Orthorhombic YSeS from first principles

This crystal was modelled from ScSe2 (C2/m) by replacing Sc by Y, then making a 1 + 1 superlattice of Se and S (100) planes.

r2SCAN: meta-GGA DFT (VASP), gave the structure
HSE06: hybrid DFT (VASP), at the r2SCAN geometry
PBEsol: plane-wave DFT (VASP), relaxed for itself

Computing times, on virtual CPUs of a shared Intel Xeon server
Method | k-points | One run
r2SCAN (VASP) | 6×5×2 | 4.4 min on 2 CPUs
PBEsol (VASP) | 6×5×2 | 4.2 min on 1 CPU
r2SCAN-L (VASP) | 6×5×2 | 5.9 min on 1 CPU
revTPSS (VASP) | 6×5×2 | 2 min on 8 CPUs
HSE06 (VASP) | 4×3×1 | 7.9 min on 6 CPUs
HSEsol (VASP) | 4×3×1 | 6 min on 6 CPUs
One run is the wall time to compute the 12-atom cell from scratch, at fixed geometry with those k-points, plus any analysis of its bands, orbitals and charges, which differs between methods.

A machine-learned potential finds that this structure, once disturbed, distorts and gains at least 13 meV per atom. The formation energy's elemental references include the S8 molecule. Optical values are for the mean permittivity over polarisations, from direct transitions, broadened by 0.1 eV or more, and lack excitons, local fields and phonons. They have a k-mesh of their own (8×8×4), which can leave them a few per cent off. For HSE06 they come from the transitions of r2SCAN, all moved by the difference between the direct gaps, which can jump by a few tenths of an eV where that gap changes its k-point or its bands. The onset of absorption is not the band gap. In tests on known crystals, it was typically 23% too low in PBEsol and 8% too low in r2SCAN, but 9% too high with the hybrid HSE06. Free electrons have Gaussian fillings of 0.2 eV here, and an assumed damping of 0.1 eV. In tests on transparent crystals, the index at 589 nm was typically 11% too high in PBEsol and 6% too high in r2SCAN, and 3 or 4% off with the hybrid HSE06. In tests on known metals, the reflectance of orange or red light was typically 5 points off, but up to 30 in coloured ones such as copper and gold.

The crystal is orthorhombic (Pmmm). Its primitive cell in POSCAR format:
YSeS
1.0
0 0 -4.0116
0.0002 -5.5569 0
-13.0504 -0.0005 0
Y S Se
4 4 4
Direct
0 0 0.8454
0.5 0.5 0.3512
0 0 0.1546
0.5 0.5 0.6488
0 0.5 0.7864
0 0.5 0.2136
0 0.3104 0.5
0 0.6896 0.5
0.5 0 0.3001
0.5 0 0.6999
0.5 0.7843 0
0.5 0.2157 0

At 0 K, the machine-learned potential MACE-MPA-0 finds it unstable, with imaginary vibration at the zone centre (down to 87i cm⁻¹).

Property | r2SCAN | HSE06 | PBEsol
Band gap (eV) | 0.47 | 1.01 | 0.00
Formation energy (eV/atom) | −1.896 | n/a | −1.669
Volume per atom (Å³) | 24.24 | n/a | 23.11
Onset of strong absorption (10 per μm), in eV | 3.18 | 3.69 | n/a
Reflectance at 589 nm (%) | 24.8 | 21.6 | 26.3
Refractive index at 589 nm | 2.98 | 2.74 | 3.06

In r2SCAN the valence edge is mainly Se p and S p; the conduction edge is mainly Se p.